Relaxed structures: Sb2SSeTe

In Sb2SSeTe, one Sb atom in 14 (3-fold site) was replaced by Si, Zn or Sn. All runs used one cell of 35 atoms, in which the atoms and the lattice relaxed.

Sb2SSeTe (R3m), relaxed in PBE+D3(BJ) (VASP):
{"group": "R3m", "cell": {"a": 4.061, "c": 28.328}, "sites": [["S", "3a", 0, 0, 0.2118], ["Sb", "3a", 0, 0, 0.4052], ["Sb", "3a", 0, 0, 0.5924], ["Se", "3a", 0, 0, 0.7926], ["Te", "3a", 0, 0, 0.998]]}

Si substituting for Sb (3-fold site) in Sb2SSeTe (R3m), 1 in 14, spin-polarized, relaxed in PBE+D3(BJ) (VASP):
{"group": "R3", "cell": {"a": 10.727, "c": 28.342}, "sites": [["S", "3a", 0, 0, 0.9279], ["S", "9b", 0.0481, 0.2433, 0.5937], ["S", "9b", 0.1684, 0.7036, 0.929], ["Sb", "3a", 0, 0, 0.1164], ["Sb", "9b", 0.0366, 0.2398, 0.7818], ["Sb", "9b", 0.0393, 0.2362, 0.9752], ["Sb", "9b", 0.1386, 0.7107, 0.1239], ["Sb", "9b", 0.1519, 0.7363, 0.308], ["Se", "3a", 0, 0, 0.511], ["Se", "9b", 0.0465, 0.2388, 0.172], ["Se", "9b", 0.1393, 0.7107, 0.5065], ["Si", "3a", 0, 0, 0.2949], ["Te", "3a", 0, 0, 0.7096], ["Te", "9b", 0.0428, 0.2251, 0.3778], ["Te", "9b", 0.1403, 0.7149, 0.7123]]}

Zn substituting for Sb (3-fold site) in Sb2SSeTe (R3m), 1 in 14, relaxed in PBE+D3(BJ) (VASP):
{"group": "R3", "cell": {"a": 10.668, "c": 28.469}, "sites": [["S", "3a", 0, 0, 0.9297], ["S", "9b", 0.046, 0.8133, 0.5959], ["S", "9b", 0.1389, 0.4259, 0.93], ["Sb", "3a", 0, 0, 0.7395], ["Sb", "9b", 0.0444, 0.8053, 0.4], ["Sb", "9b", 0.0617, 0.8136, 0.2152], ["Sb", "9b", 0.1314, 0.4282, 0.7415], ["Sb", "9b", 0.1395, 0.4274, 0.5484], ["Se", "3a", 0, 0, 0.3457], ["Se", "9b", 0.0475, 0.8108, 0.0172], ["Se", "9b", 0.1431, 0.4286, 0.3501], ["Te", "3a", 0, 0, 0.1441], ["Te", "9b", 0.0461, 0.8064, 0.8101], ["Te", "9b", 0.1505, 0.4399, 0.1447], ["Zn", "3a", 0, 0, 0.5816]]}

Sn substituting for Sb (3-fold site) in Sb2SSeTe (R3m), 1 in 14, relaxed in PBE+D3(BJ) (VASP):
{"group": "R3", "cell": {"a": 10.728, "c": 28.283}, "sites": [["S", "3a", 0, 0, 0.9313], ["S", "9b", 0.0479, 0.8055, 0.599], ["S", "9b", 0.1434, 0.4292, 0.9314], ["Sb", "3a", 0, 0, 0.737], ["Sb", "9b", 0.0469, 0.8089, 0.4041], ["Sb", "9b", 0.0472, 0.8091, 0.2173], ["Sb", "9b", 0.1407, 0.4292, 0.7379], ["Sb", "9b", 0.1437, 0.4279, 0.5504], ["Se", "3a", 0, 0, 0.3498], ["Se", "9b", 0.0488, 0.8102, 0.0164], ["Se", "9b", 0.1427, 0.428, 0.3497], ["Sn", "3a", 0, 0, 0.5525], ["Te", "3a", 0, 0, 0.1443], ["Te", "9b", 0.0478, 0.81, 0.8113], ["Te", "9b", 0.1426, 0.4284, 0.1442]]}
